Relaxed structures: SnS2

A uniaxial stress strained SnS2 along [1-100]. Positive strain is tensile. The atoms and the rest of the lattice relaxed, so that the only stress is the imposed one.

SnS2 (P-3m1), -1% uniaxial strain along [1-100], relaxed in PBE+D3(BJ) (VASP):
{"group": "C2/m", "cell": {"a": 6.289, "b": 3.676, "c": 5.819, "beta": 90.11}, "sites": [["S", "4i", 0.1668, 0.5, 0.2549], ["Sn", "2a", 0, 0, 0]]}

SnS2 (P-3m1), +1% uniaxial strain along [1-100], relaxed in PBE+D3(BJ) (VASP):
{"group": "C2/m", "cell": {"a": 6.416, "b": 3.659, "c": 5.779, "beta": 90.07}, "sites": [["S", "4i", 0.1666, 0.5, 0.7451], ["Sn", "2a", 0, 0, 0]]}

SnS2 (P-3m1), +2% uniaxial strain along [1-100], relaxed in PBE+D3(BJ) (VASP):
{"group": "C2/m", "cell": {"a": 6.479, "b": 3.652, "c": 5.756, "beta": 90.12}, "sites": [["S", "4i", 0.1665, 0.5, 0.745], ["Sn", "2a", 0, 0, 0]]}

SnS2 (P-3m1), +2% uniaxial strain along [1-100], other dimensions held, relaxed in PBE+D3(BJ) (VASP):
{"group": "C2/m", "cell": {"a": 6.479, "b": 3.667, "c": 5.8, "beta": 90.0}, "sites": [["S", "4i", 0.1668, 0.5, 0.7471], ["Sn", "2a", 0, 0, 0]]}
